Relaxed structures: Cu

One point defect at a time was put into pure Cu: Cu vacancy; C interstitial; H interstitial. The perfect cell has 27 atoms. Its lattice was held, and the atoms relaxed.

A neutral C interstitial in Cu (Fm-3m), 27-atom cell, relaxed in PBEsol:
{"group": "Fm-3m", "cell": {"a": 10.687}, "sites": [["C", "4b", 0, 0, 0.5], ["Cu", "4a", 0, 0, 0], ["Cu", "24e", 0, 0, 0.3238], ["Cu", "32f", 0.1677, 0.1677, 0.3323], ["Cu", "48h", 0, 0.1664, 0.1664]]}
